Relaxed structures: MgYAl4

In MgYAl4, one Mg atom in 6 was replaced by Sn or Au. All runs used one cell of 36 atoms, in which the atoms and the lattice relaxed.

MgYAl4 (P-3m1), relaxed in TM (VASP):
{"group": "P-3m1", "cell": {"a": 5.487, "c": 8.689}, "sites": [["Al", "1a", 0, 0, 0], ["Al", "1b", 0, 0, 0.5], ["Al", "6i", 0.1711, 0.3421, 0.7473], ["Mg", "2d", "1/3", "2/3", 0.4427], ["Y", "2d", "1/3", "2/3", 0.0692]]}

MgYAl4 (P-3m1), relaxed in r2SCAN+SOC (our DFT code):
{"group": "P-3m1", "cell": {"a": 5.519, "c": 8.745}, "sites": [["Al", "1a", 0, 0, 0], ["Al", "1b", 0, 0, 0.5], ["Al", "6i", 0.1711, 0.3423, 0.7474], ["Mg", "2d", "1/3", "2/3", 0.4428], ["Y", "2d", "1/3", "2/3", 0.069]]}

Sn substituting for Mg in MgYAl4 (P-3m1), 1 in 6, relaxed in r2SCAN (our DFT code):
{"group": "P31m", "cell": {"a": 9.591, "c": 8.741}, "sites": [["Al", "3c", 0, 0.4951, 0.7483], ["Al", "3c", 0, 0.6641, 0.5008], ["Al", "3c", 0, 0.6655, 0.9996], ["Al", "3c", 0, 0.8359, 0.2496], ["Al", "6d", 0.1645, 0.3378, 0.7486], ["Al", "6d", 0.1713, 0.6672, 0.2533], ["Mg", "2b", "1/3", "2/3", 0.5595], ["Mg", "3c", 0, 0.335, 0.4429], ["Sn", "1a", 0, 0, 0.5529], ["Y", "1a", 0, 0, 0.9192], ["Y", "2b", "1/3", "2/3", 0.9341], ["Y", "3c", 0, 0.3309, 0.0685]]}

Sn substituting for Mg in MgYAl4 (P-3m1), 1 in 6, relaxed in PBEsol (our DFT code):
{"group": "P31m", "cell": {"a": 9.571, "c": 8.709}, "sites": [["Al", "3c", 0, 0.4951, 0.7494], ["Al", "3c", 0, 0.6646, 0.5006], ["Al", "3c", 0, 0.6653, 0.9997], ["Al", "3c", 0, 0.8364, 0.248], ["Al", "6d", 0.1641, 0.3375, 0.75], ["Al", "6d", 0.1715, 0.6672, 0.252], ["Mg", "2b", "1/3", "2/3", 0.5598], ["Mg", "3c", 0, 0.3349, 0.4424], ["Sn", "1a", 0, 0, 0.5544], ["Y", "1a", 0, 0, 0.9201], ["Y", "2b", "1/3", "2/3", 0.934], ["Y", "3c", 0, 0.3312, 0.0685]]}

Sn substituting for Mg in MgYAl4 (P-3m1), 1 in 6, relaxed in TM (VASP):
{"group": "P31m", "cell": {"a": 9.534, "c": 8.682}, "sites": [["Al", "3c", 0, 0.4953, 0.748], ["Al", "3c", 0, 0.6646, 0.5006], ["Al", "3c", 0, 0.6655, 0.9996], ["Al", "3c", 0, 0.8361, 0.25], ["Al", "6d", 0.1642, 0.3372, 0.7483], ["Al", "6d", 0.1712, 0.6671, 0.2532], ["Mg", "2b", "1/3", "2/3", 0.5593], ["Mg", "3c", 0, 0.335, 0.4426], ["Sn", "1a", 0, 0, 0.5553], ["Y", "1a", 0, 0, 0.9211], ["Y", "2b", "1/3", "2/3", 0.9336], ["Y", "3c", 0, 0.3312, 0.0688]]}

Sn substituting for Mg in MgYAl4 (P-3m1), 1 in 6, relaxed in r2SCAN+SOC (our DFT code):
{"group": "P31m", "cell": {"a": 9.592, "c": 8.74}, "sites": [["Al", "3c", 0, 0.495, 0.2517], ["Al", "3c", 0, 0.6638, 0.4992], ["Al", "3c", 0, 0.6654, 0.0003], ["Al", "3c", 0, 0.8359, 0.7504], ["Al", "6d", 0.1645, 0.3378, 0.2513], ["Al", "6d", 0.1713, 0.6672, 0.7467], ["Mg", "2b", "1/3", "2/3", 0.4405], ["Mg", "3c", 0, 0.3351, 0.557], ["Sn", "1a", 0, 0, 0.4475], ["Y", "1a", 0, 0, 0.0811], ["Y", "2b", "1/3", "2/3", 0.0659], ["Y", "3c", 0, 0.331, 0.9315]]}

Au substituting for Mg in MgYAl4 (P-3m1), 1 in 6, relaxed in r2SCAN (our DFT code):
36
Lattice="-0.036 0.0208 -8.7144 8.3556 -4.8241 0.0459 -8.3115 -4.7478 -0.0229" pbc="T T T"
Al 8.263 -4.77 -8.665
Al -2.838 -4.729 -8.712
Al 2.705 -4.75 -8.688
Y 5.499 -6.358 -8.084
Y 2.698 -1.562 -8.107
Y -0.06 -6.332 -7.988
Al 1.405 -8.73 -6.512
Al -2.863 -6.378 -6.522
Al 2.749 -6.403 -6.512
Al 4.115 -3.954 -6.485
Al 6.799 -3.975 -6.484
Al -4.249 -3.914 -6.531
Al -1.421 -3.882 -6.522
Al 1.284 -3.879 -6.507
Al -0.076 -1.566 -6.508
Mg 5.572 -6.346 -4.827
Mg 2.724 -1.631 -4.85
Au 0.925 -6.901 -4.534
Al -2.763 -4.772 -4.376
Al -0.015 -9.493 -4.341
Al 2.699 -4.791 -4.341
Mg -2.751 -7.885 -3.871
Mg -0.061 -3.225 -3.871
Mg -5.267 -3.326 -3.82
Al -0.018 -7.891 -2.155
Al -4.216 -5.582 -2.196
Al -1.378 -5.571 -2.171
Al 1.31 -5.589 -2.155
Al 4.181 -5.601 -2.181
Al 6.892 -5.593 -2.172
Al 2.731 -3.151 -2.195
Al -2.788 -3.109 -2.196
Al 1.383 -0.799 -2.204
Y 2.752 -7.956 -0.554
Y -2.787 -7.935 -0.603
Y -0.035 -3.169 -0.603

Au substituting for Mg in MgYAl4 (P-3m1), 1 in 6, relaxed in PBEsol (our DFT code):
36
Lattice="-0.0421 0.0243 -8.6791 8.3251 -4.8065 0.0537 -8.2841 -4.7355 -0.0268" pbc="T T T"
Al -2.835 -4.711 -8.676
Al 8.227 -4.753 -8.62
Al 2.691 -4.729 -8.647
Y 2.683 -1.555 -8.071
Y -0.068 -6.309 -7.958
Y 5.474 -6.333 -8.044
Al 1.391 -8.697 -6.493
Al -2.856 -6.355 -6.504
Al 2.729 -6.378 -6.493
Al -4.248 -3.896 -6.51
Al -1.423 -3.871 -6.504
Al 1.27 -3.875 -6.482
Al 4.101 -3.934 -6.462
Al 6.777 -3.95 -6.455
Al -0.082 -1.565 -6.489
Mg 5.543 -6.321 -4.801
Mg 2.707 -1.62 -4.828
Au 0.847 -6.837 -4.551
Al -2.765 -4.752 -4.356
Al -0.011 -9.469 -4.317
Al 2.698 -4.778 -4.317
Mg -2.697 -7.837 -3.854
Mg -0.059 -3.268 -3.854
Mg -5.298 -3.29 -3.801
Al -4.205 -5.564 -2.175
Al -1.368 -5.559 -2.157
Al 4.168 -5.584 -2.155
Al -2.782 -3.098 -2.175
Al 2.724 -3.138 -2.173
Al 1.381 -0.797 -2.182
Al -0.011 -7.867 -2.133
Al 1.31 -5.579 -2.133
Al 6.866 -5.577 -2.146
Y -2.779 -7.912 -0.599
Y -0.035 -3.159 -0.599
Y 2.743 -7.932 -0.543

Au substituting for Mg in MgYAl4 (P-3m1), 1 in 6, relaxed in TM (VASP):
36
Lattice="-0.0429 0.0248 -8.6531 8.2858 -4.7838 0.0548 -8.2474 -4.7172 -0.0274" pbc="T T T"
Al -2.818 -4.695 -8.653
Al 2.682 -4.711 -8.617
Al 8.193 -4.733 -8.589
Y 5.453 -6.307 -8.018
Y 2.675 -1.551 -8.045
Y -0.065 -6.284 -7.937
Al 1.384 -8.664 -6.455
Al -2.84 -6.324 -6.47
Al 2.721 -6.349 -6.455
Al -4.228 -3.881 -6.475
Al -1.418 -3.861 -6.47
Al -0.078 -1.564 -6.458
Al 1.27 -3.87 -6.441
Al 4.088 -3.916 -6.431
Al 6.759 -3.931 -6.413
Mg 5.508 -6.302 -4.783
Mg 2.698 -1.601 -4.81
Au 0.734 -6.746 -4.582
Al -0.01 -9.446 -4.3
Al 2.7 -4.751 -4.3
Al -2.766 -4.725 -4.341
Mg -2.696 -7.815 -3.838
Mg -5.336 -3.241 -3.802
Mg -0.055 -3.24 -3.838
Al 4.148 -5.564 -2.159
Al -6.868 -5.509 -2.214
Al -4.181 -5.538 -2.184
Al -1.353 -5.541 -2.178
Al -2.769 -3.093 -2.184
Al 2.718 -3.125 -2.173
Al -0.004 -7.844 -2.136
Al 1.317 -5.557 -2.136
Al 6.838 -5.557 -2.146
Y -2.762 -7.882 -0.595
Y -0.03 -3.15 -0.595
Y 2.736 -7.901 -0.543

Au substituting for Mg in MgYAl4 (P-3m1), 1 in 6, relaxed in r2SCAN+SOC (our DFT code):
36
Lattice="-0.0387 0.0224 -8.7107 8.3586 -4.8258 0.0494 -8.312 -4.7452 -0.0247" pbc="T T T"
Al -0.049 -9.514 -8.683
Al -2.84 -4.726 -8.708
Al 2.703 -4.749 -8.683
Y 5.498 -6.357 -8.077
Y 2.695 -1.56 -8.102
Y -0.062 -6.33 -7.981
Al 1.404 -8.726 -6.507
Al -2.866 -6.375 -6.52
Al 2.747 -6.401 -6.507
Al 4.112 -3.953 -6.479
Al 6.797 -3.975 -6.479
Al -4.251 -3.911 -6.53
Al -1.424 -3.878 -6.52
Al 1.281 -3.876 -6.504
Al -0.08 -1.561 -6.504
Mg 5.575 -6.345 -4.822
Mg 2.723 -1.633 -4.846
Au 0.942 -6.909 -4.525
Al -2.763 -4.77 -4.375
Al -0.014 -9.485 -4.339
Al 2.694 -4.794 -4.339
Mg -2.753 -7.884 -3.869
Mg -0.062 -3.222 -3.869
Mg -5.261 -3.328 -3.818
Al -0.016 -7.888 -2.154
Al -4.215 -5.58 -2.194
Al -1.378 -5.57 -2.168
Al 1.311 -5.59 -2.154
Al 4.184 -5.601 -2.178
Al 6.896 -5.593 -2.169
Al 2.733 -3.153 -2.193
Al -2.788 -3.107 -2.194
Al 1.383 -0.8 -2.203
Y 2.755 -7.956 -0.552
Y -2.786 -7.934 -0.603
Y -0.035 -3.168 -0.603
